Relaxed structures from a DFT study of C on O's site in Pb2ZrTiO6 (R3m)

They can include metastable forms and reference structures, such as a clean host or a free molecule. Learned potentials proposed many of the starting structures, and made any amorphous part.

A periodic cell (CO77Pb26Ti13Zr13, charge -1, atomic moments summing to 0.6 μB), relaxed in r2SCAN:
130
Lattice="11.4679 -3.3105 4.7477 8.6009 1.6552 -9.4954 2.867 8.2762 9.4954" pbc="T T T"
O 9.995 2.428 -7.635
Ti 8.556 1.658 -6.225
O 12.926 0.798 -5.305
O 15.769 0.813 -5.309
O 10.077 0.884 -5.322
O 8.676 3.355 -5.319
O 7.239 0.893 -5.19
Pb 11.419 3.339 -4.777
Zr 11.431 0.041 -3.859
Zr 8.587 4.998 -3.86
Zr 17.201 -0.018 -3.848
O 15.65 -0.826 -2.862
O 11.454 1.799 -2.878
O 17.206 1.757 -2.88
O 7.103 4.057 -2.887
O 12.797 4.128 -2.863
O 12.962 -0.828 -2.85
O 18.778 -0.786 -2.834
O 5.7 1.782 -2.831
O 10.11 4.115 -2.844
Pb 14.356 1.705 -2.454
Pb 8.569 1.727 -2.422
Pb 11.402 6.633 -2.412
Ti 14.306 -1.627 -1.506
Ti 5.697 3.344 -1.506
Ti 11.452 3.335 -1.487
Ti 17.2 3.346 -1.502
O 2.889 0.027 -0.572
O 12.925 2.503 -0.586
O 15.798 2.455 -0.574
O 18.637 2.471 -0.568
O 11.504 4.987 -0.554
O 10.026 7.451 -0.552
O 8.586 0.023 -0.535
O 14.36 -0.006 -0.546
O 4.298 2.532 -0.548
O 10.061 2.47 -0.549
O 7.189 2.586 -0.517
O 17.214 4.96 -0.543
O 12.897 7.488 -0.547
Pb 5.716 -0.017 -0.004
Pb 11.427 0.005 -0.021
Pb 17.176 0.076 -0.038
Pb 8.418 4.956 -0.02
Pb 14.266 4.988 -0.034
Zr 2.89 1.701 0.895
Zr 8.59 1.667 0.909
Zr 14.293 1.664 0.863
Zr 17.175 6.629 0.885
Zr 11.414 6.651 0.898
O 14.394 3.424 1.84
O 11.501 -1.55 1.89
O 4.367 0.734 1.901
O 7.087 0.779 1.908
O 10.135 0.774 1.89
O 12.834 0.773 1.897
O 15.876 0.839 1.858
O 2.833 3.433 1.903
O 20.082 3.433 1.889
O 12.964 5.731 1.873
C 7.269 5.795 1.948
O 9.964 5.761 1.935
O 15.667 5.773 1.872
O 18.739 5.784 1.879
O 11.492 8.399 1.91
O 8.731 3.361 1.959
Pb 17.009 3.334 2.227
Pb 5.774 3.612 2.248
Pb 8.33 8.047 2.238
Pb 14.269 -1.653 2.325
Pb 8.523 -1.647 2.333
Pb 11.354 3.329 2.314
Pb 14.303 8.401 2.31
Ti 14.255 5.032 3.24
Ti 11.447 0.006 3.266
Ti 5.729 0.075 3.268
Ti 8.608 4.988 3.323
Ti 20.031 4.978 3.264
O 17.186 1.708 4.114
O 15.745 4.167 4.092
O 10.034 -0.82 4.195
O 12.908 -0.835 4.187
O 11.512 1.636 4.22
O 10.15 4.11 4.192
O 12.944 4.117 4.206
O 4.351 4.2 4.163
O 18.636 4.182 4.196
O 14.314 6.637 4.203
O 20.083 6.638 4.192
O 5.743 1.633 4.258
O 7.212 4.131 4.255
O 8.761 6.601 4.324
Pb 11.489 -3.282 4.749
Pb 8.573 1.662 4.738
Pb 14.229 1.681 4.693
Pb 11.377 6.646 4.718
Pb 5.691 6.676 4.722
Pb 17.143 6.785 4.686
Zr 17.079 3.423 5.537
Zr 5.708 3.336 5.633
Zr 8.586 8.331 5.629
Zr 11.456 3.334 5.653
O 9.943 2.438 6.64
O 15.708 2.411 6.606
O 13.023 2.479 6.645
O 5.738 5.085 6.648
O 11.48 5.096 6.638
O 17.143 5.14 6.593
O 4.41 7.448 6.627
O 7.109 7.387 6.638
O 7.228 2.427 6.652
O 10.108 7.439 6.674
O 12.81 7.438 6.663
Pb 8.541 5.077 7.05
Pb 11.434 -0.04 7.061
Pb 14.257 5.049 7.074
Ti 14.317 1.686 8.004
Ti 5.713 6.641 8.004
Ti 11.432 6.667 8.003
O 14.374 3.348 8.924
O 18.593 5.71 8.91
O 7.18 5.826 8.93
O 10.022 5.813 8.929
O 12.896 5.823 8.942
O 15.749 5.83 8.927
O 12.933 0.87 8.974
Pb 11.442 3.344 9.488
Zr 14.312 4.986 10.382
O 12.832 4.082 11.377
O 8.645 6.723 11.369

A periodic cell (CO77Pb26Ti13Zr13, charge +1, atomic moments summing to 0.6 μB), relaxed in r2SCAN:
130
Lattice="11.4679 -3.3105 4.7477 8.6009 1.6552 -9.4954 2.867 8.2762 9.4954" pbc="T T T"
O 9.924 2.428 -7.631
Ti 8.611 1.654 -6.247
O 8.604 3.318 -5.352
O 7.174 0.848 -5.302
O 10.036 0.82 -5.3
O 12.893 0.825 -5.321
O 15.775 0.856 -5.323
Pb 11.492 3.308 -4.774
Zr 11.502 -0.002 -3.857
Zr 17.191 0.027 -3.886
Zr 8.601 4.978 -3.937
O 12.99 -1.002 -2.905
O 15.698 -0.906 -2.879
O 18.693 -0.897 -2.882
O 5.724 1.762 -2.879
O 17.204 1.763 -2.869
O 10.082 4.032 -2.888
O 7.101 4.076 -2.886
O 12.796 4.112 -2.874
O 11.526 1.735 -2.847
Pb 8.6 1.777 -2.487
Pb 11.608 6.693 -2.465
Pb 14.348 1.7 -2.442
Ti 14.341 -1.658 -1.498
Ti 5.696 3.311 -1.546
Ti 11.492 3.343 -1.508
Ti 17.192 3.327 -1.5
O 2.876 0 -0.569
O 14.301 0.006 -0.612
O 4.285 2.475 -0.579
O 7.131 2.474 -0.616
O 10.021 2.532 -0.557
O 12.911 2.516 -0.56
O 15.772 2.478 -0.567
O 18.637 2.487 -0.588
O 11.466 4.991 -0.59
O 17.219 4.979 -0.562
O 10.007 7.418 -0.559
O 12.896 7.473 -0.556
O 8.61 0.039 -0.495
Pb 8.723 5.241 -0.546
Pb 17.186 -0.004 -0.069
Pb 5.71 0.054 -0.039
Pb 11.405 0.089 -0.027
Pb 14.349 4.997 -0.026
Zr 2.815 1.644 0.845
Zr 8.543 1.738 0.812
Zr 14.325 1.66 0.864
Zr 11.445 6.613 0.91
C 7.447 4.959 1.635
O 8.147 3.755 1.719
O 11.379 -1.498 1.836
O 15.823 0.708 1.81
O 4.367 0.799 1.871
O 7.081 0.844 1.881
O 12.799 0.783 1.865
O 10.059 0.942 1.915
O 2.884 3.4 1.869
O 14.403 3.392 1.907
O 20.064 3.377 1.887
O 10.007 5.704 1.946
O 12.999 5.704 1.869
O 18.722 5.732 1.883
O 15.705 5.755 1.897
O 11.476 8.377 1.886
Pb 14.328 -1.634 2.286
Pb 8.615 -1.51 2.287
Pb 5.434 3.214 2.263
Pb 11.539 3.427 2.307
Pb 17.173 3.351 2.263
Pb 14.337 8.279 2.322
Pb 8.618 8.421 2.301
Ti 11.466 0.052 3.249
Ti 20.087 5.04 3.206
Ti 5.731 -0.005 3.261
Ti 14.387 4.964 3.271
Ti 8.627 5.038 3.374
O 17.059 1.686 4.037
O 12.882 -0.855 4.147
O 10.081 3.994 4.128
O 10.013 -0.789 4.167
O 5.691 1.647 4.208
O 11.544 1.626 4.232
O 4.28 4.144 4.19
O 12.938 4.129 4.18
O 18.69 4.063 4.168
O 15.828 4.161 4.239
O 14.321 6.622 4.176
O 20.075 6.628 4.175
O 8.572 6.695 4.181
O 7.232 4.188 4.329
Pb 8.617 1.694 4.714
Pb 14.332 1.688 4.686
Pb 17.218 6.48 4.743
Pb 5.713 6.644 4.72
Pb 11.521 6.678 4.741
Zr 17.306 3.152 5.601
Zr 5.755 3.328 5.608
Zr 11.476 3.33 5.627
Zr 8.602 8.287 5.644
O 9.954 2.444 6.626
O 15.736 2.398 6.621
O 13.021 2.456 6.625
O 17.358 4.923 6.64
O 5.655 5.07 6.648
O 11.461 5.082 6.625
O 4.362 7.427 6.635
O 7.074 7.39 6.625
O 10.131 7.421 6.648
O 12.829 7.413 6.636
O 7.235 2.428 6.654
Pb 11.44 0.016 7.024
Pb 14.367 4.97 7.045
Pb 8.624 4.977 7.079
Ti 14.313 1.691 7.994
Ti 5.745 6.628 8.003
Ti 11.474 6.663 8.005
O 12.888 0.845 8.902
O 14.343 3.321 8.933
O 7.169 5.784 8.934
O 10.053 5.801 8.935
O 12.905 5.796 8.904
O 15.794 5.758 8.924
O 18.661 5.852 8.945
Pb 11.466 3.331 9.441
Zr 8.617 4.998 10.384
Zr 14.324 5.013 10.364
O 12.821 4.075 11.365
O 8.613 6.754 11.367
Pb 14.324 4.948 14.207

A periodic cell (CO77Pb26Ti13Zr13, charge +3, atomic moments summing to 0.7 μB), relaxed in r2SCAN:
130
Lattice="11.4679 -3.3105 4.7477 8.6009 1.6552 -9.4954 2.867 8.2762 9.4954" pbc="T T T"
O 9.912 2.475 -7.573
Ti 8.619 1.658 -6.248
O 15.708 0.723 -5.325
O 10.015 0.82 -5.304
O 12.889 0.807 -5.321
O 7.134 0.919 -5.313
O 8.572 3.327 -5.303
Pb 11.487 3.274 -4.814
Zr 11.446 -0.009 -3.877
Zr 17.169 -0.009 -3.915
Zr 8.591 4.936 -3.897
O 15.705 -0.941 -2.893
O 13.027 -0.82 -2.883
O 18.691 -0.837 -2.859
O 5.801 1.795 -2.886
O 11.487 1.778 -2.879
O 17.136 1.769 -2.886
O 10.181 4.194 -2.906
O 12.89 4.103 -2.82
O 7.102 4.171 -2.804
Pb 14.298 1.602 -2.475
Pb 11.471 6.51 -2.487
Pb 8.534 1.52 -2.446
Ti 14.34 -1.689 -1.533
Ti 5.73 3.247 -1.489
Ti 11.48 3.263 -1.525
Ti 17.179 3.303 -1.547
O 14.403 0.025 -0.616
O 4.324 2.462 -0.551
O 12.864 2.469 -0.551
O 9.995 2.559 -0.597
O 15.685 2.63 -0.618
O 11.409 4.97 -0.569
O 12.899 7.448 -0.556
O 10.095 7.5 -0.629
O 2.886 -0.007 -0.525
O 8.714 0.001 -0.53
O 7.185 2.478 -0.544
O 18.528 2.463 -0.533
Pb 8.741 4.696 -0.249
Pb 5.612 -0.155 -0.11
Pb 11.45 -0.087 -0.07
Pb 17.217 -0.136 -0.089
Pb 14.317 4.851 -0.063
Zr 14.328 1.6 0.835
Zr 11.494 6.626 0.832
Zr 2.769 1.617 0.852
Zr 8.592 1.601 0.903
Zr 17.146 6.559 0.886
O 8.72 3.415 1.817
O 3.009 3.492 1.81
O 9.812 5.884 1.781
O 11.425 -1.567 1.881
O 4.346 0.79 1.884
O 7.073 0.758 1.908
O 12.853 0.75 1.873
O 10.189 0.853 1.914
O 15.915 0.872 1.877
O 14.283 3.384 1.868
O 20.01 3.424 1.855
O 15.633 5.723 1.879
O 12.942 5.769 1.908
O 18.741 5.83 1.895
O 11.4 8.393 1.862
Pb 5.533 2.885 2.007
Pb 17.216 2.977 2.112
Pb 8.485 -1.817 2.231
Pb 14.29 -1.788 2.287
Pb 11.491 3.112 2.256
O 5.638 5.491 2.295
Pb 14.339 8.215 2.301
Pb 8.681 8.384 2.308
C 6.833 5.27 2.823
Ti 8.833 5.044 3.118
Ti 11.416 -0.068 3.212
Ti 5.729 -0.043 3.245
Ti 20.115 4.931 3.21
Ti 14.263 4.956 3.213
O 6.885 4.397 3.889
O 10.041 -0.763 4.237
O 12.925 -0.819 4.166
O 5.729 1.627 4.186
O 11.636 1.628 4.194
O 17.226 1.648 4.217
O 12.845 4.186 4.161
O 14.361 6.615 4.176
O 20.16 6.628 4.151
O 4.09 4.021 4.263
O 9.986 3.992 4.264
O 15.647 4.072 4.282
O 18.726 4.143 4.28
O 8.865 6.636 4.288
Pb 14.136 1.514 4.475
Pb 8.647 1.693 4.674
Pb 11.46 6.603 4.72
Pb 22.842 6.552 4.656
Pb 17.153 6.727 4.681
Pb 5.622 6.852 4.745
Zr 17.2 3.467 5.337
Zr 5.652 3.342 5.536
Zr 11.509 3.303 5.621
Zr 8.618 8.225 5.625
O 7.377 2.648 6.461
O 13.267 2.569 6.525
O 10.083 2.305 6.646
O 5.738 5.106 6.604
O 17.149 5.018 6.654
O 11.469 5.057 6.652
O 12.866 7.374 6.659
O 4.382 7.504 6.686
O 7.099 7.482 6.701
O 10.196 7.523 6.708
Pb 11.249 -0.077 6.987
Pb 8.512 4.89 7.003
Pb 14.236 4.998 7.011
Ti 14.209 1.572 8.024
Ti 5.717 6.575 7.99
Ti 11.434 6.605 8.02
O 12.755 0.919 8.854
O 8.642 3.338 8.885
O 14.494 3.3 8.861
O 7.182 5.818 8.926
O 12.918 5.774 8.921
O 10.047 5.839 8.991
O 18.642 5.8 8.954
O 15.784 5.863 8.98
Pb 11.348 3.303 9.428
Zr 14.287 4.937 10.341
O 12.796 4.074 11.335
O 8.544 6.701 11.36

A periodic cell (CO77Pb26Ti13Zr13, charge +6), relaxed in r2SCAN:
130
Lattice="11.4679 -3.3105 4.7477 8.6009 1.6552 -9.4954 2.867 8.2762 9.4954" pbc="T T T"
O 9.92 2.54 -7.514
Ti 8.641 1.614 -6.25
O 15.738 0.826 -5.296
O 7.104 0.888 -5.325
O 10.022 0.875 -5.251
O 12.879 0.862 -5.291
O 8.506 3.313 -5.268
Pb 11.544 3.131 -4.85
Zr 11.472 -0.007 -3.861
Zr 17.204 -0.038 -3.905
Zr 8.675 4.919 -3.908
O 13.005 -0.866 -2.871
O 15.675 -0.864 -2.858
O 5.802 1.792 -2.9
O 11.483 1.779 -2.855
O 17.236 1.769 -2.863
O 12.737 4.203 -2.882
O 18.715 -0.762 -2.808
O 7.035 4.239 -2.81
O 10.041 4.088 -2.743
Pb 11.564 6.639 -2.454
Pb 8.654 1.55 -2.436
Pb 14.387 1.581 -2.447
Ti 5.793 3.292 -1.614
Ti 14.359 -1.648 -1.523
Ti 11.509 3.298 -1.514
Ti 17.246 3.3 -1.497
O 14.325 0.04 -0.588
O 12.925 2.539 -0.56
O 10.055 7.464 -0.59
O 2.781 0.018 -0.477
O 8.645 0.012 -0.529
O 4.329 2.472 -0.524
O 7.172 2.511 -0.543
O 10.031 2.541 -0.514
O 15.794 2.543 -0.523
O 18.653 2.526 -0.539
O 11.406 4.982 -0.528
O 17.268 4.981 -0.545
O 12.848 7.509 -0.539
Pb 8.866 4.812 -0.352
Pb 17.319 -0.174 -0.17
Pb 5.734 -0.224 -0.128
Pb 11.515 -0.01 -0.024
Pb 14.363 4.903 -0.012
Zr 14.412 1.624 0.839
Zr 2.808 1.635 0.892
Zr 8.651 1.681 0.907
Zr 11.5 6.631 0.875
Zr 17.194 6.583 0.924
Pb 5.69 2.855 1.541
O 3.129 3.554 1.847
O 9.81 5.872 1.844
O 11.419 -1.536 1.916
O 4.374 0.813 1.904
O 7.089 0.778 1.898
O 10.112 0.815 1.934
O 12.797 0.868 1.889
O 14.224 3.398 1.912
O 19.967 3.394 1.863
O 8.506 3.526 1.878
O 15.663 5.724 1.932
O 18.735 5.744 1.896
O 12.973 5.782 1.907
O 11.407 8.422 1.888
O 15.789 0.805 2.027
Pb 17.482 3.199 2.041
Pb 11.713 3.161 2.204
Pb 14.393 -1.773 2.334
Pb 8.561 -1.589 2.283
Pb 14.463 8.208 2.273
Pb 8.693 8.301 2.312
O 6.173 5.521 2.361
Ti 11.467 -0.001 3.246
Ti 8.857 4.96 3.176
Ti 20.151 4.998 3.221
Ti 5.742 0.071 3.276
Ti 14.316 4.966 3.254
C 5.967 4.795 3.392
O 4.792 4.473 3.834
O 6.984 4.334 4.057
O 8.542 6.633 4.13
O 10.01 -0.722 4.231
O 12.936 -0.729 4.221
O 11.471 1.689 4.189
O 18.676 4.099 4.213
O 12.824 4.24 4.187
O 14.334 6.639 4.193
O 20.108 6.632 4.175
Pb 14.462 1.408 4.316
O 5.657 1.67 4.262
O 15.627 4.088 4.35
O 10.002 4.169 4.268
O 17.1 1.591 4.358
Pb 8.741 1.556 4.691
Pb 11.584 6.539 4.72
Pb 17.192 6.759 4.681
Pb 5.673 7.08 4.796
Zr 17.218 3.455 5.343
Zr 11.561 3.267 5.62
Zr 8.653 8.217 5.623
Zr 5.757 3.257 5.73
O 9.982 2.47 6.629
O 13.168 2.533 6.641
O 11.421 5.051 6.648
O 7.283 2.503 6.652
O 17.176 4.995 6.68
O 5.666 5.092 6.662
O 10.144 7.432 6.678
O 12.84 7.381 6.661
O 4.354 7.514 6.705
O 7.079 7.545 6.751
Pb 11.27 -0.227 6.963
Pb 8.793 4.853 7.041
Pb 14.353 5.067 7.064
Ti 14.178 1.655 7.912
Ti 5.767 6.564 8
Ti 11.48 6.627 8.023
O 14.543 3.288 8.85
O 12.903 5.764 8.934
O 13.044 0.81 9.009
O 7.146 5.841 9.009
O 10.019 5.842 8.975
O 15.77 5.858 8.979
O 18.619 5.853 8.987
Pb 11.401 3.309 9.445
Pb 2.964 8.17 9.365
Zr 14.288 4.992 10.378
O 12.824 4.033 11.365
O 8.548 6.704 11.411

A periodic cell (CO77Pb26Ti13Zr13, charge +5, atomic moments summing to 0.7 μB), relaxed in r2SCAN:
130
Lattice="11.4679 -3.3105 4.7477 8.6009 1.6552 -9.4954 2.867 8.2762 9.4954" pbc="T T T"
O 9.896 2.427 -7.631
Ti 8.646 1.627 -6.256
O 12.953 0.717 -5.304
O 15.76 0.749 -5.317
O 7.191 0.773 -5.287
O 10.046 0.804 -5.311
O 8.513 3.275 -5.277
Pb 11.552 3.353 -4.759
Zr 11.561 -0.03 -3.884
Zr 17.245 0.012 -3.877
Zr 8.627 4.961 -3.906
O 15.661 -0.88 -2.87
O 11.412 1.732 -2.865
O 10.136 4.106 -2.867
O 12.96 -1.001 -2.838
O 18.619 -0.933 -2.767
O 5.757 1.668 -2.755
O 17.109 1.728 -2.834
O 12.881 4.043 -2.846
O 7.086 4.109 -2.769
Pb 8.931 1.624 -2.604
Pb 14.484 1.775 -2.504
Pb 11.679 6.715 -2.518
Ti 5.662 3.152 -1.768
Ti 14.391 -1.646 -1.48
Ti 11.564 3.308 -1.5
Ti 17.252 3.356 -1.522
O 2.843 0.019 -0.586
O 8.487 0.056 -0.597
O 10.032 2.486 -0.58
O 15.736 2.509 -0.576
Pb 8.976 5.186 -0.597
O 10.031 7.447 -0.579
O 14.273 -0.024 -0.506
O 18.525 2.39 -0.507
O 12.886 2.455 -0.524
O 4.349 2.569 -0.472
O 17.211 4.939 -0.523
O 11.491 4.959 -0.547
O 12.89 7.479 -0.523
Pb 17.466 0.104 -0.343
O 7.077 2.776 -0.277
Pb 11.712 0.016 -0.117
Pb 14.355 4.96 -0.063
Pb 5.753 -0.033 -0.027
O 6.581 4.892 0.367
C 7.025 3.679 0.744
Zr 8.708 1.52 0.8
Zr 2.865 1.625 0.841
Zr 14.445 1.648 0.863
Zr 11.453 6.596 0.915
O 8.166 3.62 1.511
O 14.207 3.413 1.848
O 9.749 5.779 1.814
O 11.529 -1.516 1.882
O 4.345 0.726 1.92
O 7.108 0.787 1.895
O 12.81 0.86 1.872
O 2.735 3.373 1.911
O 20 3.392 1.888
O 15.674 5.714 1.888
O 18.645 5.676 1.914
O 12.951 5.753 1.925
O 11.417 8.361 1.891
O 10.101 0.83 1.968
O 15.875 0.874 2.063
Pb 17.43 3.518 2.095
Pb 11.741 3.173 2.194
Pb 8.687 8.415 2.239
Pb 14.226 -1.75 2.27
Pb 8.611 -1.642 2.305
Pb 14.379 8.281 2.303
Pb 5.329 3.134 2.39
Ti 5.776 -0.008 3.237
Ti 11.478 -0.002 3.248
Ti 14.308 4.97 3.228
Ti 20.087 5.006 3.241
Ti 8.678 4.949 3.27
O 7.059 4.192 4.013
O 8.465 6.58 4.12
O 10.039 -0.831 4.198
O 12.924 -0.813 4.179
O 11.536 1.633 4.219
O 15.73 4.021 4.177
O 9.925 4.05 4.186
O 12.873 4.123 4.161
O 18.641 4.093 4.189
O 14.286 6.574 4.211
O 20.034 6.61 4.205
O 5.706 1.569 4.277
O 4.128 4.124 4.337
Pb 8.646 1.641 4.706
Pb 14.243 1.572 4.682
Pb 5.739 6.696 4.653
Pb 11.573 6.68 4.68
Pb 17.307 6.761 4.654
Zr 17.063 3.439 5.526
Zr 11.496 3.322 5.61
Zr 5.793 3.355 5.593
Zr 8.61 8.231 5.565
O 7.272 2.448 6.607
O 9.983 2.378 6.647
O 12.992 2.436 6.616
O 11.499 5.064 6.635
O 10.043 7.278 6.609
O 7.044 7.391 6.596
O 12.763 7.489 6.601
O 15.758 2.341 6.681
O 17.308 4.928 6.744
O 5.67 5.057 6.668
O 4.324 7.397 6.655
Pb 11.637 0.036 6.985
Pb 8.666 5.06 7.037
Pb 14.332 5.053 7.067
Ti 14.32 1.721 8.011
Ti 5.753 6.61 7.993
Ti 11.453 6.616 7.961
O 12.796 0.885 8.903
O 14.257 3.34 8.946
O 7.186 5.825 8.929
O 10.051 5.777 8.944
O 12.901 5.845 8.905
O 15.786 5.774 8.96
O 18.664 5.828 8.963
Pb 11.541 3.341 9.408
Pb 2.921 8.207 9.436
Zr 8.59 4.976 10.361
Zr 14.314 5.011 10.368
O 12.754 4.14 11.366
O 8.62 6.712 11.37

A periodic cell (CO35Pb12Ti6Zr6, charge -2), relaxed in r2SCAN:
60
Lattice="5.7339 -6.621 -4.7477 -2.867 8.2762 -4.7477 5.7339 6.621 4.7477" pbc="T T T"
O 4.243 2.407 -7.552
Ti 2.862 1.748 -6.268
O 5.811 -1.627 -5.361
O 4.202 0.69 -5.398
O 7.256 5.658 -5.286
O 1.497 5.827 -5.344
O 2.902 3.223 -5.173
O 4.43 5.671 -5.2
Pb 0.013 3.36 -4.783
Pb 5.716 3.53 -4.836
Zr 5.653 0.1 -3.941
Zr 8.594 4.919 -3.867
Zr 2.875 5.03 -3.879
O 4.22 -0.927 -2.922
O 5.7 1.802 -2.899
O 1.403 4.082 -2.881
O 8.54 6.715 -2.929
O 1.583 9.147 -2.868
C 7.262 -0.834 -2.8
O 4.384 4.118 -2.797
O 7.103 4.072 -2.823
O -1.256 4.175 -2.841
O 2.82 6.74 -2.849
O 4.314 8.965 -2.844
O 7.206 9.028 -2.81
Pb 5.79 -2.879 -2.545
Pb 8.303 1.437 -2.533
Pb 2.763 1.789 -2.459
Pb -0.069 6.573 -2.493
Pb 5.764 6.851 -2.499
Ti 2.824 -1.633 -1.513
Ti 8.571 -1.601 -1.53
Ti -0.059 3.307 -1.5
Ti 5.687 3.368 -1.509
Ti 2.855 8.288 -1.525
O 7.135 2.306 -0.59
O 7.15 7.424 -0.57
O 1.394 7.531 -0.597
O 2.941 0.017 -0.548
O 4.352 2.442 -0.541
O 1.481 2.544 -0.546
O 4.263 7.39 -0.518
O 2.983 9.902 -0.54
O 4.378 12.457 -0.48
O 8.814 -0.048 -0.422
O 10.113 2.539 -0.447
O 5.854 4.883 -0.43
Pb 11.325 -0.071 -0.076
Pb 5.677 0.147 -0.115
Pb 8.502 5.104 -0.092
Pb 2.669 5.037 -0.01
Zr 2.822 1.637 0.863
Zr 8.601 1.742 0.867
Zr 5.706 6.637 0.868
O 3.002 3.351 1.918
O 8.519 3.441 1.9
O 7.309 5.85 1.903
O 5.801 8.404 1.89
O 4.387 5.692 2.028
Pb 5.548 3.34 2.26

A periodic cell (CO77Pb26Ti13Zr13, charge -2), relaxed in r2SCAN:
130
Lattice="11.4679 -3.3105 4.7477 8.6009 1.6552 -9.4954 2.867 8.2762 9.4954" pbc="T T T"
O 9.979 2.426 -7.634
Ti 8.56 1.638 -6.229
O 10.062 0.849 -5.325
O 12.914 0.785 -5.309
O 15.758 0.773 -5.316
O 8.664 3.336 -5.322
O 7.222 0.891 -5.201
Pb 11.453 3.284 -4.776
Zr 11.433 -0.001 -3.868
Zr 17.203 -0.002 -3.846
Zr 8.602 4.962 -3.85
O 15.653 -0.847 -2.863
O 5.679 1.763 -2.852
O 11.453 1.771 -2.898
O 7.085 4.036 -2.896
O 12.788 4.103 -2.875
O 12.966 -0.839 -2.842
O 18.777 -0.796 -2.845
O 17.184 1.74 -2.85
O 10.117 4.084 -2.845
Pb 14.371 1.707 -2.46
Pb 8.587 1.683 -2.416
Pb 11.456 6.597 -2.396
Ti 14.304 -1.63 -1.505
Ti 5.703 3.316 -1.504
Ti 11.46 3.309 -1.484
Ti 17.201 3.31 -1.5
O 2.898 0.006 -0.566
O 10.073 2.415 -0.559
O 4.285 2.51 -0.554
O 12.918 2.451 -0.601
O 15.779 2.454 -0.554
O 18.634 2.458 -0.562
O 17.217 4.952 -0.558
O 12.873 7.488 -0.576
O 8.591 -0.005 -0.541
O 14.367 -0.026 -0.539
O 7.165 2.502 -0.541
O 11.544 4.954 -0.545
O 9.982 7.395 -0.522
Pb 5.719 -0.016 0.002
Pb 11.44 0.019 -0.015
Pb 17.202 0.042 -0.035
Pb 8.438 5.047 0.018
Pb 14.305 4.97 -0.033
Zr 2.894 1.687 0.906
Zr 8.585 1.659 0.896
Zr 14.307 1.659 0.88
Zr 11.451 6.64 0.897
Zr 17.192 6.618 0.876
O 14.316 3.419 1.839
O 11.468 -1.57 1.885
O 4.369 0.723 1.903
O 7.103 0.735 1.913
O 12.831 0.731 1.886
O 10.123 0.757 1.891
O 15.859 0.809 1.874
O 8.708 3.34 1.948
O 2.785 3.421 1.902
O 20.038 3.412 1.875
O 15.712 5.717 1.882
C 7.256 5.768 1.943
O 13.029 5.788 1.86
O 18.756 5.783 1.861
O 11.48 8.391 1.902
O 10.102 5.676 1.996
Pb 5.824 3.7 2.234
Pb 8.331 8.028 2.234
Pb 14.28 -1.651 2.325
Pb 8.547 -1.618 2.339
Pb 17.128 3.337 2.273
Pb 11.322 3.374 2.307
Pb 14.324 8.335 2.318
Ti 14.281 4.991 3.237
Ti 11.45 0 3.265
Ti 5.727 0.056 3.27
Ti 8.56 5 3.258
Ti 20.053 4.977 3.254
O 17.205 1.67 4.133
O 15.72 4.096 4.094
O 18.578 4.19 4.132
O 12.895 -0.877 4.179
O 10.031 -0.845 4.188
O 11.527 1.603 4.234
O 10.108 4.031 4.208
O 12.909 4.132 4.198
O 4.36 4.216 4.154
O 14.353 6.617 4.198
O 20.084 6.61 4.197
O 5.724 1.577 4.298
O 7.258 4.027 4.295
O 8.769 6.597 4.299
Pb 11.485 -3.278 4.747
Pb 14.235 1.697 4.694
Pb 8.563 1.768 4.706
Pb 11.355 6.606 4.696
Pb 5.683 6.672 4.688
Pb 17.172 6.754 4.685
Zr 5.713 3.324 5.622
Zr 11.438 3.316 5.643
Zr 17.111 3.384 5.578
Zr 8.587 8.303 5.622
O 9.924 2.428 6.641
O 15.639 2.409 6.574
O 11.445 5.081 6.628
O 17.15 5.126 6.582
O 4.403 7.441 6.626
O 7.104 7.366 6.634
O 7.211 2.407 6.667
O 12.992 2.47 6.657
O 5.711 5.062 6.65
O 10.119 7.439 6.656
O 12.815 7.403 6.662
Pb 11.457 -0.054 7.065
Pb 8.553 5.018 7.053
Pb 14.255 5.019 7.071
Ti 14.307 1.669 7.997
Ti 5.723 6.634 7.992
Ti 11.436 6.643 7.998
O 14.357 3.334 8.919
O 18.582 5.676 8.901
O 7.154 5.787 8.933
O 10.002 5.808 8.91
O 12.874 5.777 8.938
O 15.74 5.798 8.919
O 12.916 0.862 8.977
Pb 11.447 3.299 9.478
Zr 14.31 4.97 10.385
O 12.841 4.035 11.392
O 8.607 6.702 11.365

A periodic cell (CO35Pb12Ti6Zr6, charge +4), relaxed in r2SCAN:
60
Lattice="5.7339 -6.621 -4.7477 -2.867 8.2762 -4.7477 5.7339 6.621 4.7477" pbc="T T T"
O 4.138 2.568 -7.552
Pb 2.531 4.635 -7.172
Ti 2.91 1.596 -6.211
O 4.297 5.736 -5.399
O 4.307 0.695 -5.284
O 7.078 5.698 -5.296
O 2.748 3.207 -5.172
O 1.328 5.685 -5.23
Pb 0.098 3.402 -4.861
Pb 5.924 3.46 -4.835
O 6.285 -2.009 -4.679
Zr 2.954 5.03 -4.001
Zr 5.697 0.138 -3.898
Zr 8.728 5.015 -3.801
C 7.044 -1.829 -3.63
O 2.766 6.72 -2.866
O 4.23 -0.857 -2.769
O 5.796 1.706 -2.755
O 4.331 4.067 -2.801
O 7.104 4.095 -2.819
O 8.515 6.77 -2.841
O 4.097 9.147 -2.842
O 1.391 4.091 -2.723
Pb 0.247 6.852 -2.652
O 7.099 9.026 -2.717
O 1.356 9.129 -2.701
Pb 2.981 1.886 -2.593
Pb 8.682 1.871 -2.515
Pb 5.951 6.784 -2.501
Ti 0.084 3.154 -1.599
Ti 2.912 -1.583 -1.496
Ti 5.802 3.348 -1.495
Ti 2.892 8.393 -1.484
Ti 8.697 -1.607 -1.437
Pb 3.222 5.259 -0.772
O 1.419 2.17 -0.687
O 4.304 7.438 -0.593
O 8.44 -0.044 -0.516
O 10.104 2.428 -0.464
O 4.305 2.481 -0.5
O 7.16 2.511 -0.514
O 5.728 4.951 -0.488
O 7.222 7.333 -0.493
O 1.469 7.358 -0.496
O 4.281 12.385 -0.516
O 2.833 9.888 -0.387
O 2.89 -0.108 -0.302
Pb 0.087 0.071 -0.094
Pb 5.754 0.138 -0.086
Pb 8.539 5.067 -0.028
Zr 2.841 1.683 0.773
Zr 8.582 1.671 0.832
Zr 5.695 6.601 0.906
O 2.181 3.882 1.484
O 8.511 3.387 1.941
O 4.11 5.769 1.94
O 5.626 8.405 1.864
O 7.184 5.74 1.993
O 4.37 10.777 2.137
Pb 5.982 3.393 2.27
